Relaxed structures: Al3Ni2

In Al3Ni2, every Al atom was replaced by Si or In. Each began in the structure of Al3Ni2, and the atoms and the lattice relaxed within its symmetry.

Al3Ni2 (Immm), relaxed in LDA (CP2K):
{"group": "Immm", "cell": {"a": 2.77, "b": 3.574, "c": 12.6}, "sites": [["Al", "2a", 0, 0, 0], ["Al", "4i", 0, 0, 0.3789], ["Ni", "4i", 0, 0, 0.191]]}

Si3Ni2 (I4/mmm), unstable to distortion according to a learned potential, relaxed in PBEsol (our DFT code):
{"group": "I4/mmm", "cell": {"a": 3.22, "c": 11.495}, "sites": [["Ni", "4e", 0, 0, 0.1925], ["Si", "2a", 0, 0, 0], ["Si", "4e", 0, 0, 0.3908]]}

Si3Ni2 (I4/mmm), unstable to distortion according to a learned potential, relaxed in BEEF-vdW (VASP):
{"group": "I4/mmm", "cell": {"a": 3.253, "c": 11.611}, "sites": [["Ni", "4e", 0, 0, 0.1924], ["Si", "2a", 0, 0, 0], ["Si", "4e", 0, 0, 0.3925]]}

Si3Ni2 (I4/mmm), unstable to distortion according to a learned potential, relaxed in r2SCAN+rVV10 (our DFT code):
{"group": "I4/mmm", "cell": {"a": 3.221, "c": 11.425}, "sites": [["Ni", "4e", 0, 0, 0.1928], ["Si", "2a", 0, 0, 0], ["Si", "4e", 0, 0, 0.3918]]}

Si3Ni2 (I4/mmm), unstable to distortion according to a learned potential, relaxed in LDA (CP2K):
{"group": "I4/mmm", "cell": {"a": 3.195, "c": 11.35}, "sites": [["Ni", "4e", 0, 0, 0.1932], ["Si", "2a", 0, 0, 0], ["Si", "4e", 0, 0, 0.3909]]}

In3Ni2 (started in Immm), unstable to distortion according to a learned potential, relaxed in PBEsol (our DFT code):
{"group": "I4/mmm", "cell": {"a": 3.564, "c": 13.957}, "sites": [["In", "2a", 0, 0, 0], ["In", "4e", 0, 0, 0.3667], ["Ni", "4e", 0, 0, 0.1859]]}

In3Ni2 (started in Immm), unstable to distortion according to a learned potential, relaxed in r2SCAN+rVV10 (our DFT code):
{"group": "I4/mmm", "cell": {"a": 3.575, "c": 13.938}, "sites": [["In", "2a", 0, 0, 0], ["In", "4e", 0, 0, 0.3666], ["Ni", "4e", 0, 0, 0.1855]]}

In3Ni2 (Immm), unstable to distortion according to a learned potential, relaxed in HSE06 (our DFT code):
{"group": "Immm", "cell": {"a": 3.585, "b": 3.598, "c": 14.113}, "sites": [["In", "2a", 0, 0, 0], ["In", "4i", 0, 0, 0.3636], ["Ni", "4i", 0, 0, 0.1836]]}

In3Ni2 (Immm), unstable to distortion according to a learned potential, relaxed in LDA (CP2K):
{"group": "Immm", "cell": {"a": 3.527, "b": 3.533, "c": 13.845}, "sites": [["In", "2a", 0, 0, 0], ["In", "4i", 0, 0, 0.3662], ["Ni", "4i", 0, 0, 0.1857]]}

Si3Ni2 (Immm), held on the lattice of Al3Ni2, relaxed in r2SCAN (our DFT code):
{"group": "Immm", "cell": {"a": 2.8, "b": 3.633, "c": 12.784}, "sites": [["Ni", "4i", 0, 0, 0.1899], ["Si", "2a", 0, 0, 0], ["Si", "4i", 0, 0, 0.376]]}

Si3Ni2 (Immm), held on the lattice of Al3Ni2, relaxed in PBEsol (our DFT code):
{"group": "Immm", "cell": {"a": 2.817, "b": 3.62, "c": 12.78}, "sites": [["Ni", "4i", 0, 0, 0.1905], ["Si", "2a", 0, 0, 0], ["Si", "4i", 0, 0, 0.3757]]}

Si3Ni2 (Immm), held on the lattice of Al3Ni2, relaxed in BEEF-vdW (VASP):
{"group": "Immm", "cell": {"a": 2.848, "b": 3.666, "c": 12.893}, "sites": [["Ni", "4i", 0, 0, 0.1899], ["Si", "2a", 0, 0, 0], ["Si", "4i", 0, 0, 0.3782]]}

Si3Ni2 (Immm), held on the lattice of Al3Ni2, relaxed in r2SCAN+rVV10 (our DFT code):
{"group": "Immm", "cell": {"a": 2.791, "b": 3.627, "c": 12.764}, "sites": [["Ni", "4i", 0, 0, 0.1903], ["Si", "2a", 0, 0, 0], ["Si", "4i", 0, 0, 0.3762]]}

Si3Ni2 (Immm), held on the lattice of Al3Ni2, relaxed in LDA (CP2K):
{"group": "Immm", "cell": {"a": 2.77, "b": 3.575, "c": 12.598}, "sites": [["Ni", "4i", 0, 0, 0.1913], ["Si", "2a", 0, 0, 0], ["Si", "4i", 0, 0, 0.3758]]}
